Relaxed structures: GaAlN2

In GaAlN2, one Ga atom in 7 was replaced by Zn, Sn or Pb. All runs used one cell of 28 atoms, in which the atoms and the lattice relaxed.

Zn substituting for Ga in GaAlN2 (R3m), 1 in 7, spin-polarized, relaxed in PBE (VASP):
{"group": "R3", "cell": {"a": 8.361, "c": 15.594}, "sites": [["Al", "3a", 0, 0, 0.7149], ["Al", "9b", 0.0478, 0.8094, 0.3816], ["Al", "9b", 0.144, 0.43, 0.7146], ["Ga", "9b", 0.048, 0.8093, 0.8804], ["Ga", "9b", 0.1428, 0.4272, 0.2133], ["N", "3a", 0, 0, 0.082], ["N", "3a", 0, 0, 0.5923], ["N", "9b", 0.0482, 0.8102, 0.7538], ["N", "9b", 0.0486, 0.804, 0.2608], ["N", "9b", 0.1414, 0.4274, 0.5919], ["N", "9b", 0.143, 0.4285, 0.0867], ["Zn", "3a", 0, 0, 0.212]]}

Sn substituting for Ga in GaAlN2 (R3m), 1 in 7, relaxed in PBE (VASP):
{"group": "R3", "cell": {"a": 8.448, "c": 15.703}, "sites": [["Al", "3a", 0, 0, 0.1426], ["Al", "9b", 0.0482, 0.242, 0.8113], ["Al", "9b", 0.1404, 0.7144, 0.1402], ["Ga", "9b", 0.0441, 0.2339, 0.3103], ["Ga", "9b", 0.1456, 0.7126, 0.6429], ["N", "3a", 0, 0, 0.2646], ["N", "3a", 0, 0, 0.7803], ["N", "9b", 0.0469, 0.2394, 0.9325], ["N", "9b", 0.0474, 0.2373, 0.4376], ["N", "9b", 0.1314, 0.7174, 0.2615], ["N", "9b", 0.1446, 0.7154, 0.7698], ["Sn", "3a", 0, 0, 0.644]]}

Pb substituting for Ga in GaAlN2 (R3m), 1 in 7, spin-polarized, relaxed in PBE (VASP):
{"group": "R3", "cell": {"a": 8.474, "c": 15.782}, "sites": [["Al", "3a", 0, 0, 0.7151], ["Al", "9b", 0.0485, 0.8051, 0.3845], ["Al", "9b", 0.1387, 0.4249, 0.7107], ["Ga", "9b", 0.0427, 0.8109, 0.8815], ["Ga", "9b", 0.1456, 0.4342, 0.2137], ["N", "3a", 0, 0, 0.066], ["N", "3a", 0, 0, 0.5931], ["N", "9b", 0.0514, 0.8131, 0.7553], ["N", "9b", 0.0537, 0.7849, 0.2656], ["N", "9b", 0.1364, 0.4264, 0.59], ["N", "9b", 0.1439, 0.4293, 0.0864], ["Pb", "3a", 0, 0, 0.2126]]}
